Relaxed structures: HfTa2Mn3

The Hf and Ta atoms of HfTa2Mn3 were arranged in different patterns on the sites that they share. All patterns used one cell of 12 atoms with 6 of these sites, and the atoms and the lattice relaxed.

HfTa2Mn3 (P4/mmm), relaxed in PBEsol (GPAW):
{"group": "P4/mmm", "cell": {"a": 3.054, "c": 9.212}, "sites": [["Hf", "1a", 0, 0, 0], ["Mn", "1d", 0.5, 0.5, 0.5], ["Mn", "2h", 0.5, 0.5, 0.1768], ["Ta", "2g", 0, 0, 0.3348]]}

HfTa2Mn3 (I4/mmm), I4/mmm order with 56% unlike pairs, spin-polarized, relaxed in PBEsol (GPAW):
{"group": "I4/mmm", "cell": {"a": 4.324, "c": 18.356}, "sites": [["Hf", "4e", 0, 0, 0.0839], ["Mn", "4c", 0, 0.5, 0], ["Mn", "8g", 0, 0.5, 0.1688], ["Ta", "4e", 0, 0, 0.2505], ["Ta", "4e", 0, 0, 0.4167]]}
